Relaxed structures: LaPb3

In LaPb3, a fraction x of the Pb atoms was replaced by Pd. Every composition used one cell of 4 atoms with 3 of these sites, and the atoms and the lattice relaxed.

LaPb3 (Pm-3m), relaxed in LDA (GPAW):
{"group": "Pm-3m", "cell": {"a": 4.826}, "sites": [["La", "1a", 0, 0, 0], ["Pb", "3c", 0, 0.5, 0.5]]}

LaPb3 (Pm-3m), relaxed in optB88-vdW (CP2K):
{"group": "Pm-3m", "cell": {"a": 5.037}, "sites": [["La", "1a", 0, 0, 0], ["Pb", "3c", 0, 0.5, 0.5]]}

LaPdPb2 (P4/mmm), unstable to distortion according to a learned potential, relaxed in LDA (GPAW):
{"group": "P4/mmm", "cell": {"a": 4.572, "c": 4.66}, "sites": [["La", "1a", 0, 0, 0], ["Pb", "2e", 0, 0.5, 0.5], ["Pd", "1c", 0.5, 0.5, 0]]}

LaPdPb2 (P4/mmm), unstable to distortion according to a learned potential, relaxed in optB88-vdW (CP2K):
{"group": "P4/mmm", "cell": {"a": 4.737, "c": 4.859}, "sites": [["La", "1a", 0, 0, 0], ["Pb", "2e", 0, 0.5, 0.5], ["Pd", "1c", 0.5, 0.5, 0]]}

LaPd2Pb (P4/mmm), unstable to distortion according to a learned potential, relaxed in LDA (GPAW):
{"group": "P4/mmm", "cell": {"a": 4.797, "c": 3.627}, "sites": [["La", "1a", 0, 0, 0], ["Pb", "1c", 0.5, 0.5, 0], ["Pd", "2e", 0, 0.5, 0.5]]}

LaPd2Pb (P4/mmm), unstable to distortion according to a learned potential, relaxed in optB88-vdW (CP2K):
{"group": "P4/mmm", "cell": {"a": 4.951, "c": 3.79}, "sites": [["La", "1a", 0, 0, 0], ["Pb", "1c", 0.5, 0.5, 0], ["Pd", "2e", 0, 0.5, 0.5]]}

LaPd3 (Pm-3m), relaxed in PBEsol (Quantum ESPRESSO):
{"group": "Pm-3m", "cell": {"a": 4.155}, "sites": [["La", "1a", 0, 0, 0], ["Pd", "3c", 0, 0.5, 0.5]]}

LaPd3 (Pm-3m), relaxed in LDA (GPAW):
{"group": "Pm-3m", "cell": {"a": 4.118}, "sites": [["La", "1a", 0, 0, 0], ["Pd", "3c", 0, 0.5, 0.5]]}

LaPd3 (Pm-3m), relaxed in optB88-vdW (CP2K):
{"group": "Pm-3m", "cell": {"a": 4.253}, "sites": [["La", "1a", 0, 0, 0], ["Pd", "3c", 0, 0.5, 0.5]]}
